Relaxed structures: K2RhF6

One point defect at a time was put into K2RhF6: K vacancy; H interstitial. The perfect cell has 27 atoms. Its lattice was held, and the atoms relaxed.

A neutral K vacancy in K2RhF6 (P-3m1), 27-atom cell, spin-polarized, relaxed in r2SCAN:
{"group": "R3", "cell": {"a": 9.9, "c": 13.83}, "sites": [["F", "9b", 0.0042, 0.4943, 0.257], ["F", "9b", 0.0108, 0.5034, 0.5919], ["F", "9b", 0.1572, 0.4862, 0.742], ["F", "9b", 0.1575, 0.3338, 0.2546], ["F", "9b", 0.1592, 0.4896, 0.0778], ["F", "9b", 0.1685, 0.4928, 0.4078], ["K", "3a", 0, 0, 0.572], ["K", "3a", 0, 0, 0.8997], ["K", "9b", 0.01, 0.6678, 0.7665], ["Rh", "9b", 0.001, 0.3316, 0.3324]]}

A neutral K vacancy in K2RhF6 (P-3m1), 27-atom cell, spin-polarized, relaxed in PBEsol:
{"group": "R3", "cell": {"a": 9.895, "c": 13.943}, "sites": [["F", "9b", 0.0028, 0.4958, 0.2565], ["F", "9b", 0.0043, 0.1795, 0.4106], ["F", "9b", 0.0051, 0.4926, 0.5906], ["F", "9b", 0.1582, 0.4889, 0.7402], ["F", "9b", 0.1637, 0.4961, 0.4085], ["F", "9b", 0.1667, 0.3421, 0.2572], ["K", "3a", 0, 0, 0.5669], ["K", "3a", 0, 0, 0.9042], ["K", "9b", 0.004, 0.6829, 0.1009], ["Rh", "9b", 0.0041, 0.3356, 0.3322]]}

A neutral H interstitial in K2RhF6 (P-3m1), 27-atom cell, spin-polarized, relaxed in r2SCAN:
28
Lattice="5.7159 0 4.61 -2.858 4.9501 4.61 -2.858 -4.9501 4.61" pbc="T T T"
Rh 0 0.005 0.053
F 1.351 0.828 3.537
F -0.005 -1.646 3.684
F -1.442 0.724 3.75
Rh 0.071 -0.012 4.703
F -2.803 -3.346 5.725
F 1.541 -0.773 5.683
F 0.095 1.611 5.733
F -1.453 4.085 5.692
F 4.351 -0.776 5.755
K 0.077 -3.556 5.881
F -1.207 -0.902 6.03
K 2.884 1.638 5.993
K -2.877 1.678 6.001
H -0.597 -1.146 6.96
K 2.912 -1.693 7.904
F -0.053 -1.527 7.885
K 0.014 3.32 7.946
K -3.054 -1.774 8.039
F 1.444 -4.093 8.245
F -4.318 0.767 8.197
F -1.367 0.884 8.204
F 1.421 0.894 8.192
F 2.81 3.367 8.19
Rh 0.041 0.029 9.208
F -1.342 -0.874 10.21
F 1.444 -0.873 10.188
F 0.063 1.558 10.374

A neutral H interstitial in K2RhF6 (P-3m1), 27-atom cell, spin-polarized, relaxed in PBEsol:
28
Lattice="5.7128 0 4.6476 -2.8564 4.9475 4.6476 -2.8564 -4.9475 4.6476" pbc="T T T"
Rh -0.001 0.002 0.053
F 1.339 0.819 3.57
F -0.007 -1.643 3.737
F -1.444 0.72 3.805
Rh 0.075 -0.009 4.749
F 1.551 -0.764 5.723
F -1.467 4.087 5.732
F -2.802 -3.34 5.761
F 4.339 -0.78 5.79
F 0.105 1.617 5.772
K 0.068 -3.567 5.897
K -2.889 1.68 6.043
F -1.192 -0.879 6.078
K 2.883 1.633 6.05
H -0.578 -1.114 7.016
F -0.043 -1.506 7.95
K 2.923 -1.696 7.972
K 0.02 3.316 8.032
K -3.072 -1.79 8.112
F 1.455 -4.099 8.319
F -4.309 0.761 8.272
F -1.363 0.898 8.275
F 1.418 0.898 8.268
F 2.808 3.353 8.271
Rh 0.037 0.029 9.276
F 1.436 -0.884 10.246
F -1.347 -0.876 10.268
F 0.058 1.535 10.457
